Relaxed structures: ZnGa2S4

Films of ZnGa2S4 with (101) faces were cut to different thicknesses. Each has the bulk's composition, and bare surfaces. Indices refer to the conventional cell of the ordered crystal (I-42m). The in-plane lattice was held at the bulk's, and all atoms relaxed.

ZnGa2S4 (I-42m), relaxed in r2SCAN (VASP):
{"group": "I-42m", "cell": {"a": 5.19, "c": 10.781}, "sites": [["Ga", "4d", 0, 0.5, 0.25], ["S", "8i", 0.2387, 0.2387, 0.8772], ["Zn", "2b", 0, 0, 0.5]]}

ZnGa2S4 (I-42m), relaxed in PBEsol (GPAW):
{"group": "I-42m", "cell": {"a": 5.183, "c": 10.667}, "sites": [["Ga", "4d", 0, 0.5, 0.25], ["S", "8i", 0.2347, 0.2347, 0.8813], ["Zn", "2b", 0, 0, 0.5]]}

The (101) surface of ZnGa2S4 (I-42m), 4.7 Å film, relaxed in r2SCAN (VASP) (doubtful):
7
Lattice="6.5213 0.0182 0 -2.0785 4.7556 0 0 0 16.581" pbc="T T F"
S 3.354 2.979 6.416
S 0.063 1.555 7.528
Ga 1.605 3.224 7.6
Zn 4.36 2.109 8.291
Ga 0.971 0.114 8.981
S 3.243 0.113 9.053
S 4.405 3.438 10.165

The (101) surface of ZnGa2S4 (I-42m), 4.7 Å film, relaxed in PBEsol (GPAW):
7
Lattice="6.4713 0 0 -2.0758 4.7495 0 0 0 16.581" pbc="T T F"
S 3.378 2.994 6.414
S 0.036 1.549 7.471
Ga 1.61 3.215 7.633
Zn 4.326 2.08 8.291
Ga 0.942 0.095 8.948
S 3.234 0.119 9.11
S 4.299 3.396 10.167

The (101) surface of ZnGa2S4 (I-42m), 9.3 Å film, relaxed in r2SCAN (VASP) (doubtful):
14
Lattice="6.5213 0.0182 0 -2.0785 4.7556 0 0 0 21.243" pbc="T T F"
S 3.358 3.046 6.384
Ga 1.554 3.185 7.522
S 0.148 1.42 7.586
Zn 4.457 2.051 8.1
S 3.328 0.12 8.942
Ga 1.122 0.493 9.46
S 4.449 3.398 10.064
S 1.259 2.004 11.179
Ga -0.87 2.454 11.783
S 4.427 0.6 12.301
Zn 2.243 1.083 13.143
S -0.889 3.799 13.657
Ga 3.382 3.985 13.721
S 2.259 2.565 14.859

The (101) surface of ZnGa2S4 (I-42m), 9.3 Å film, relaxed in PBEsol (GPAW):
14
Lattice="6.4713 0 0 -2.0758 4.7495 0 0 0 21.243" pbc="T T F"
S 3.395 3.059 6.389
Ga 1.557 3.178 7.533
S 0.137 1.394 7.551
Zn 4.435 2.044 8.122
S 3.348 0.122 8.993
Ga 1.115 0.496 9.457
S 4.355 3.381 10.071
S 1.276 2.035 11.172
Ga -0.877 2.454 11.786
S 4.351 0.561 12.25
Zn 2.203 1.068 13.121
S -0.873 3.781 13.692
Ga 3.326 3.951 13.71
S 2.165 2.521 14.854

The (101) surface of ZnGa2S4 (I-42m), 14.0 Å film, relaxed in r2SCAN (VASP):
21
Lattice="6.5213 0.0182 0 -2.0785 4.7556 0 0 0 25.905" pbc="T T F"
S 3.353 3.051 6.371
Ga 1.555 3.182 7.521
S 0.152 1.415 7.579
Zn 4.461 2.056 8.079
S 3.328 0.125 8.934
Ga 1.121 0.487 9.458
S 4.442 3.387 10.044
S 1.241 2.029 11.155
Ga -0.925 2.431 11.782
S 4.518 0.494 12.303
Zn 2.342 1.019 12.953
S -0.829 3.821 13.602
Ga 3.525 4.376 14.123
S 2.349 2.514 14.75
S 5.699 1.105 15.861
Ga 3.562 1.553 16.447
S 0.25 4.444 16.971
Zn 0.142 0.168 17.826
S 3.54 2.895 18.326
Ga 1.289 3.066 18.384
S 0.164 1.658 19.534

The (101) surface of ZnGa2S4 (I-42m), 14.0 Å film, relaxed in PBEsol (GPAW):
21
Lattice="6.4713 0 0 -2.0758 4.7495 0 0 0 25.905" pbc="T T F"
S 3.399 3.065 6.381
Ga 1.571 3.178 7.542
S 0.154 1.391 7.551
Zn 4.449 2.043 8.103
S 3.358 0.13 8.995
Ga 1.123 0.493 9.463
S 4.356 3.371 10.051
S 1.265 2.064 11.155
Ga -0.923 2.436 11.787
S 4.463 0.456 12.269
Zn 2.317 1.021 12.953
S -0.803 3.811 13.636
Ga 3.478 4.36 14.118
S 2.265 2.501 14.75
S 5.677 1.12 15.854
Ga 3.515 1.538 16.442
S 0.187 4.401 16.91
Zn 0.118 0.15 17.802
S 3.514 2.859 18.354
Ga 1.24 3.033 18.363
S 0.081 1.615 19.524

The (101) surface of ZnGa2S4 (I-42m), 18.6 Å film, relaxed in r2SCAN (VASP) (doubtful):
28
Lattice="6.5213 0.0182 0 -2.0785 4.7556 0 0 0 30.567" pbc="T T F"
S 3.36 3.051 6.371
Ga 1.56 3.184 7.518
S 0.157 1.415 7.57
Zn 4.469 2.051 8.078
S 3.331 0.125 8.932
Ga 1.123 0.486 9.449
S 4.443 3.388 10.038
S 1.238 2.035 11.141
Ga -0.927 2.431 11.779
S 4.517 0.491 12.293
Zn 2.338 1.022 12.93
S -0.833 3.828 13.594
Ga 3.517 4.371 14.116
S 2.34 2.503 14.732
S 5.681 1.132 15.835
Ga 3.511 1.537 16.451
S 0.343 4.342 16.973
Zn 0.248 0.108 17.637
S 3.6 2.923 18.274
Ga 1.431 3.462 18.788
S 0.252 1.604 19.426
S 3.603 0.189 20.529
Ga 1.467 0.636 21.118
S 4.675 3.544 21.635
Zn 2.489 4.017 22.489
S 1.441 1.976 22.997
Ga -0.81 2.148 23.049
S 4.586 0.755 24.196

The (101) surface of ZnGa2S4 (I-42m), 18.6 Å film, relaxed in PBEsol (GPAW):
28
Lattice="6.4713 0 0 -2.0758 4.7495 0 0 0 30.567" pbc="T T F"
S 3.404 3.066 6.381
S 0.158 1.39 7.546
Ga 1.575 3.177 7.54
Zn 4.454 2.043 8.102
S 3.362 0.13 8.992
Ga 1.126 0.492 9.458
S 4.363 3.37 10.051
S 1.27 2.067 11.146
Ga -0.915 2.436 11.788
S 4.474 0.453 12.267
Zn 2.326 1.023 12.937
S -0.798 3.819 13.633
Ga 3.482 4.359 14.122
S 2.262 2.495 14.733
S 5.667 1.155 15.834
Ga 3.471 1.526 16.445
S 0.302 4.3 16.934
Zn 0.233 0.108 17.63
S 3.587 2.894 18.3
Ga 1.397 3.447 18.779
S 0.184 1.593 19.421
S 3.598 0.207 20.516
Ga 1.438 0.628 21.109
S 4.58 3.491 21.575
Zn 2.435 3.989 22.465
S 1.436 1.949 23.021
Ga -0.838 2.122 23.027
S 4.472 0.704 24.186
